Relaxed structures: Po

Films of Po were cut with (0001), (10-10), (11-20) or (10-11) faces. Each has the bulk's composition, and bare surfaces. The in-plane lattice was held at the bulk's, and all atoms relaxed.

Po (R-3m), relaxed in SG4 (VASP):
{"group": "R-3m", "cell": {"a": 4.786, "c": 5.31}, "sites": [["Po", "3a", 0, 0, 0]]}

The (0001) surface of Po (R-3m), 12.6 Å film, relaxed in PBEsol (VASP):
7
Lattice="4.7628 0 0 -2.3814 4.1247 0 0 0 23.8271" pbc="T T F"
Po 2.381 1.375 6.77
Po 0 2.75 8.287
Po 0 0 10.121
Po 2.381 1.375 11.914
Po 0 2.75 13.706
Po 0 0 15.54
Po 2.381 1.375 17.058

The (0001) surface of Po (R-3m), 12.6 Å film, relaxed in SG4 (VASP):
7
Lattice="4.7854 0 0 -2.3927 4.1443 0 0 0 23.8271" pbc="T T F"
Po 2.393 1.381 6.896
Po 0 2.763 8.377
Po 0 0 10.169
Po 2.393 1.381 11.914
Po 0 2.763 13.658
Po 0 0 15.45
Po 2.393 1.381 16.931

The (0001) surface of Po (R-3m), 12.6 Å film, relaxed in r2SCAN (VASP):
7
Lattice="4.715 0 0 -2.3575 4.0833 0 0 0 23.8271" pbc="T T F"
Po 2.358 1.361 6.438
Po 0 2.722 8.125
Po 0 0 9.984
Po 2.358 1.361 11.914
Po 0 2.722 13.843
Po 0 0 15.702
Po 2.358 1.361 17.389

The (0001) surface of Po (R-3m), 12.6 Å film, relaxed in LDA (SIESTA):
7
Lattice="4.6547 0 0 -2.3274 4.0311 0 0 0 23.8271" pbc="T T F"
Po 2.327 1.344 6.46
Po 0 2.687 8.168
Po 0 0 10.018
Po 2.327 1.344 11.914
Po 0 2.687 13.809
Po 0 0 15.659
Po 2.327 1.344 17.367

The (10-10) surface of Po (R-3m), 12.4 Å film, relaxed in PBEsol (VASP):
9
Lattice="4.7628 0 0 0 5.4471 0 0 0 24.0232" pbc="T T F"
Po 2.381 1.83 6.766
Po 0 3.623 7.877
Po 2.381 5.406 9.102
Po 0 1.825 10.799
Po 2.381 3.631 12.012
Po 0 5.437 13.224
Po 2.381 1.857 14.922
Po 0 3.64 16.146
Po 2.381 5.433 17.257

The (10-10) surface of Po (R-3m), 12.4 Å film, relaxed in SG4 (VASP):
9
Lattice="4.7854 0 0 0 5.3119 0 0 0 24.0232" pbc="T T F"
Po 2.393 1.768 6.731
Po 0 3.519 7.86
Po 2.393 5.267 9.119
Po 0 1.772 10.765
Po 2.393 3.541 12.012
Po 0 5.311 13.258
Po 2.393 1.816 14.904
Po 0 3.564 16.163
Po 2.393 0.003 17.293

The (10-10) surface of Po (R-3m), 12.4 Å film, relaxed in r2SCAN (VASP):
9
Lattice="4.715 0 0 0 5.7745 0 0 0 24.0232" pbc="T T F"
Po 2.357 1.915 6.725
Po 0 3.824 7.807
Po 2.357 5.708 8.952
Po 0 1.943 10.868
Po 2.357 3.85 12.012
Po 0 5.757 13.155
Po 2.357 1.992 15.071
Po 0 3.875 16.216
Po 2.357 0.01 17.298

The (10-10) surface of Po (R-3m), 12.4 Å film, relaxed in LDA (SIESTA):
9
Lattice="4.6547 0 0 0 5.701 0 0 0 24.0232" pbc="T T F"
Po 2.327 1.891 6.867
Po 0 3.768 7.966
Po 2.327 5.642 9.176
Po 0 1.913 10.818
Po 2.327 3.801 12.012
Po 0 5.688 13.205
Po 2.327 1.959 14.847
Po 0 3.833 16.057
Po 2.327 0.009 17.156

The (11-20) surface of Po (R-3m), 11.9 Å film, relaxed in PBEsol (VASP):
5
Lattice="3.2951 0.0126 0 -0.3111 4.5444 0 0 0 22.5464" pbc="T T F"
Po -0.156 2.272 6.625
Po 0 0 8.886
Po -0.156 2.272 11.273
Po 0 0 13.66
Po -0.156 2.272 15.921

The (11-20) surface of Po (R-3m), 11.9 Å film, relaxed in SG4 (VASP):
5
Lattice="3.2814 -0.0322 0 -0.3715 4.4761 0 0 0 22.5464" pbc="T T F"
Po -0.186 2.238 6.593
Po 0 0 8.874
Po -0.186 2.238 11.273
Po 0 0 13.672
Po -0.186 2.238 15.954

The (11-20) surface of Po (R-3m), 11.9 Å film, relaxed in r2SCAN (VASP) (doubtful):
5
Lattice="3.3318 0.1191 0 -0.1684 4.7119 0 0 0 22.5464" pbc="T T F"
Po -0.084 2.356 6.694
Po 0 0 8.908
Po -0.084 2.356 11.273
Po 0 0 13.638
Po -0.084 2.356 15.853

The (11-20) surface of Po (R-3m), 11.9 Å film, relaxed in LDA (SIESTA) (doubtful):
5
Lattice="3.2893 0.1176 0 -0.1663 4.6518 0 0 0 22.5464" pbc="T T F"
Po -0.083 2.326 6.722
Po 0 0 8.937
Po -0.083 2.326 11.273
Po 0 0 13.61
Po -0.083 2.326 15.824

The (10-11) surface of Po (R-3m), 13.1 Å film, relaxed in PBEsol (VASP):
4
Lattice="3.2951 0.0087 0 -0.1556 3.2915 0 0 0 22.8563" pbc="T T F"
Po 0.256 0.269 6.573
Po 0.346 0.364 9.84
Po 0.477 0.502 13.016
Po 0.568 0.597 16.283

The (10-11) surface of Po (R-3m), 13.1 Å film, relaxed in SG4 (VASP):
4
Lattice="3.2815 -0.0221 0 -0.1856 3.2763 0 0 0 22.8563" pbc="T T F"
Po 0.262 0.276 6.597
Po 0.343 0.361 9.844
Po 0.469 0.493 13.012
Po 0.55 0.578 16.259

The (10-11) surface of Po (R-3m), 13.1 Å film, relaxed in r2SCAN (VASP):
4
Lattice="3.3316 0.0817 0 -0.0845 3.3316 0 0 0 22.8563" pbc="T T F"
Po 0.441 0.464 6.484
Po 0.429 0.451 9.839
Po 0.423 0.445 13.018
Po 0.411 0.432 16.372

The (10-11) surface of Po (R-3m), 13.1 Å film, relaxed in LDA (SIESTA) (doubtful):
4
Lattice="3.2891 0.0807 0 -0.0833 3.289 0 0 0 22.8563" pbc="T T F"
Po 0.416 0.437 6.559
Po 0.418 0.439 9.832
Po 0.423 0.445 13.025
Po 0.425 0.447 16.297
